Relaxed structures: Ni2Al2Se5

Sheets with different numbers of (0001) layers were taken from layered Ni2Al2Se5, stacked as in the bulk. Indices refer to the conventional cell of the ordered crystal (P-3m1). Each sheet stands free in vacuum, and its atoms and in-plane lattice relaxed.

Ni2Al2Se5 (P-3m1), not the ground state, relaxed in rVV10 (doubtful):
{"group": "P-3m1", "cell": {"a": 3.772, "c": 15.565}, "sites": [["Al", "2d", "1/3", "2/3", 0.6805], ["Ni", "2d", "1/3", "2/3", 0.0979], ["Se", "1a", 0, 0, 0], ["Se", "2d", "1/3", "2/3", 0.3937], ["Se", "2d", "1/3", "2/3", 0.8335]]}

A sheet of Ni2Al2Se5 (P-3m1), 1 layer, not the ground state, relaxed in r2SCAN+rVV10 (doubtful):
9
Lattice="3.6944 0 0 -1.8472 3.1995 0 0 0 25.2761" pbc="T T F"
Se 0 2.133 6.609
Al 1.847 1.066 7.753
Se 1.847 1.066 10.088
Ni 0 2.133 11.174
Se 0 0 12.638
Ni 1.847 1.066 14.102
Se 0 2.133 15.188
Al 0 2.133 17.523
Se 1.847 1.066 18.667

A sheet of Ni2Al2Se5 (P-3m1), 1 layer, not the ground state, relaxed in rVV10 (doubtful):
9
Lattice="3.7706 0 0 -1.8853 3.2654 0 0 0 25.2761" pbc="T T F"
Se 0 2.177 6.509
Al 1.885 1.088 7.664
Se 1.885 1.088 10.045
Ni 0 2.177 11.116
Se 0 0 12.638
Ni 1.885 1.088 14.161
Se 0 2.177 15.231
Al 0 2.177 17.612
Se 1.885 1.088 18.767

A sheet of Ni2Al2Se5 (P-3m1), 2 layers, not the ground state, relaxed in r2SCAN+rVV10 (doubtful):
18
Lattice="3.6947 0 0 -1.8473 3.1997 0 0 0 40.859" pbc="T T F"
Se 0 2.133 6.676
Al 1.847 1.067 7.82
Se 1.847 1.067 10.155
Ni 0 2.133 11.24
Se 0 0 12.705
Ni 1.847 1.067 14.17
Se 0 2.133 15.255
Al 0 2.133 17.589
Se 1.847 1.067 18.733
Se 0 2.133 22.126
Al 1.847 1.067 23.27
Se 1.847 1.067 25.604
Ni 0 2.133 26.689
Se 0 0 28.154
Ni 1.847 1.067 29.619
Se 0 2.133 30.704
Al 0 2.133 33.039
Se 1.847 1.067 34.183

A sheet of Ni2Al2Se5 (P-3m1), 2 layers, not the ground state, relaxed in rVV10 (doubtful):
18
Lattice="3.7711 0 0 -1.8855 3.2658 0 0 0 40.859" pbc="T T F"
Se 0 2.177 6.518
Al 1.886 1.089 7.673
Se 1.886 1.089 10.054
Ni 0 2.177 11.124
Se 0 0 12.647
Ni 1.886 1.089 14.17
Se 0 2.177 15.239
Al 0 2.177 17.62
Se 1.886 1.089 18.775
Se 0 2.177 22.084
Al 1.886 1.089 23.239
Se 1.886 1.089 25.62
Ni 0 2.177 26.689
Se 0 0 28.212
Ni 1.886 1.089 29.735
Se 0 2.177 30.805
Al 0 2.177 33.186
Se 1.886 1.089 34.341
